TmNi3Al2 (P6/mmm)

The starting structure is that of DyCo3Ga2 (P6/mmm), with Dy replaced by Tm, Co replaced by Ni, and Ga replaced by Al.

VASP relaxed the atoms and the lattice in PBE, with PBE PAW potentials (Al, Ni_pv, Tm_3), a 520 eV cutoff, Gaussian smearing of 0.1 eV and 4×4×7 k-points along the computed cell's own vectors. The spins are collinear and spin–orbit coupling is left out, so no moment has an orbital part. An atom's moment is the part within a sphere round it, so the atoms' moments needn't add up to the cell's.

Computing times, on virtual CPUs of a shared Intel Xeon server
Method | k-points | Work | Runs | Total CPU time
PBE (VASP) | 4×4×7 | 1 cell of 18 atoms, relaxed | 4 | 90 min
A total includes any relaxation, mostly from another method's geometry, and further runs for band edges, spin states, other properties or references, whose cells and meshes can differ.

The 4f electrons of Tm are frozen in the core, as in Tm³⁺, so no computed moment includes theirs. By Hund's rules the free ion has 7 μB, from spin and orbit together, and a crystal's field can lower that. The PBE formation energy is against the pure elements, each relaxed by the same method, and has no fitted corrections. In a test on known compounds, such values lay typically 0.05 eV per atom from measured enthalpies, and over 0.18 in one case of ten. It doesn't show whether the crystal is stable against other compounds.

The crystal is hexagonal (P6/mmm). Its 18-atom cell in fractional coordinates:
a, b, c = 8.855, 8.855, 3.91 Å; α, β, γ = 90°, 90°, 120°
Al 0.6845 0 0.5
Al 0 0.6845 0.5
Al 0.3155 0.3155 0.5
Al 0.3155 0 0.5
Al 0 0.3155 0.5
Al 0.6845 0.6845 0.5
Ni 0.5 0 0
Ni 0 0.5 0
Ni 0.5 0.5 0
Ni 0.1799 0.3599 0
Ni 0.6401 0.8201 0
Ni 0.1799 0.8201 0
Ni 0.8201 0.6401 0
Ni 0.8201 0.1799 0
Ni 0.3599 0.1799 0
Tm 0 0 0
Tm 0.3333 0.6667 0.5
Tm 0.6667 0.3333 0.5

Spin moments in μB, without the 4f electrons of Tm, in the same order of atoms:
PBE: 0.00 0.00 0.00 0.00 0.00 0.00 0.00 0.00 0.00 0.00 0.00 0.00 0.00 0.00 0.00 0.00 0.00 0.00

Net spin moment of the 18-atom cell, without the 4f electrons of Tm: PBE gives 0.00 μB
Formation energy: PBE gives −0.628 eV/atom
Volume: PBE gives 14.75 Å³ per atom

In PBE the state given has no atom with a moment of 0.1 μB or more, and no gap or one of under 0.1 eV. Its spins started with sizes of 1.5 μB on Ni. The crystal was first relaxed from a start with parallel spins, and two other patterns of signs were then tried at that geometry. Both ended with much the same moments as the first. An order that wasn't tried may lie lower. The relaxation kept the symmetry of the atoms and their starting spins. Any distortions of under 0.02 Å were then averaged out.